Magnetic moments of GdAgCl4 (Pbcn)

The starting structure is that of NaLuCl4 (Pbcn), with Lu replaced by Gd, and Na replaced by Ag.

Method
VASP relaxed the atoms and the lattice in PBE+U, with PBE PAW potentials (Cl, Ag, Gd), a 520 eV cutoff, Gaussian smearing of 0.05 eV, U = 6 eV on Gd f and 4×2×4 k-points along the computed cell's own vectors. The spins are collinear and spin–orbit coupling is left out, so no moment has an orbital part. An atom's moment is the part within a sphere round it, so the atoms' moments needn't add up to the cell's. In a test, a search of spin orders like the one below ended with antiparallel spins for three in four known antiferromagnets, and with parallel ones for seven in eight ferromagnets.

Computing times, on virtual CPUs of a shared Intel Xeon server
Method | k-points | Work | Runs | Total CPU time
PBE+U (VASP) | 4×2×4 | 1 cell of 24 atoms, relaxed | 5 | 19 h
A total includes any relaxation, mostly from another method's geometry, and further runs for band edges, spin states, other properties or references, whose cells and meshes can differ.

The PBE+U formation energy is against the pure elements, each relaxed by the same method. It includes the fitted corrections of Wang et al. (2021) that the Materials Project uses: −0.614 eV for each Cl. In a test on known compounds, such values lay typically 0.05 eV per atom from measured enthalpies, and over 0.18 in one case of ten. It doesn't show whether the crystal is stable against other compounds.

Structure
The crystal is orthorhombic (Pbcn). Its 24-atom cell in JSON:
{"lattice_angstrom": [[6.2582, 0.0, 0.0], [0.0, 15.9849, 0.0], [0.0, 0.0, 6.7561]], "species": ["Cl", "Cl", "Cl", "Cl", "Cl", "Cl", "Cl", "Cl", "Cl", "Cl", "Cl", "Cl", "Cl", "Cl", "Cl", "Cl", "Ag", "Ag", "Ag", "Ag", "Gd", "Gd", "Gd", "Gd"], "fractional": [[0.2507, 0.6877, 0.5828], [0.7626, 0.0519, 0.4206], [0.2626, 0.4481, 0.5794], [0.7374, 0.4481, 0.9206], [0.7507, 0.8123, 0.4172], [0.2493, 0.1877, 0.5828], [0.7493, 0.6877, 0.9172], [0.2493, 0.8123, 0.0828], [0.2507, 0.3123, 0.0828], [0.7493, 0.3123, 0.4172], [0.2374, 0.9481, 0.5794], [0.7507, 0.1877, 0.9172], [0.7626, 0.9481, 0.9206], [0.2626, 0.5519, 0.0794], [0.7374, 0.5519, 0.4206], [0.2374, 0.0519, 0.0794], [0.0, 0.6868, 0.25], [0.5, 0.8132, 0.75], [0.0, 0.3132, 0.75], [0.5, 0.1868, 0.25], [0.0, 0.9236, 0.25], [0.5, 0.4236, 0.25], [0.0, 0.0764, 0.75], [0.5, 0.5764, 0.75]]}

Spin moments in μB, in the same order of atoms:
PBE+U: −0.01 −0.02 −0.02 −0.02 −0.01 −0.01 −0.01 −0.01 −0.01 −0.01 −0.02 −0.01 −0.02 −0.02 −0.02 −0.02 0.00 0.00 0.00 0.00 6.85 6.85 6.85 6.85

Results
Net spin moment of the 24-atom cell: PBE+U gives 28.00 μB
Formation energy: PBE+U gives −2.070 eV/atom
Volume: PBE+U gives 28.16 Å³ per atom

In PBE+U the state given has parallel spins, and a gap at the computed k-points. Its spins started with sizes of 7 μB on Gd. The crystal was first relaxed from a start with parallel spins, and two other patterns of signs were then tried at that geometry. The first state is the one given. The nearest other had antiparallel spins that cancel, and lay within 1 meV per atom of Gd of it, above or below. So small a difference leaves the true order open. The relaxation kept the symmetry of the atoms and their starting spins. Any distortions of under 0.02 Å were then averaged out.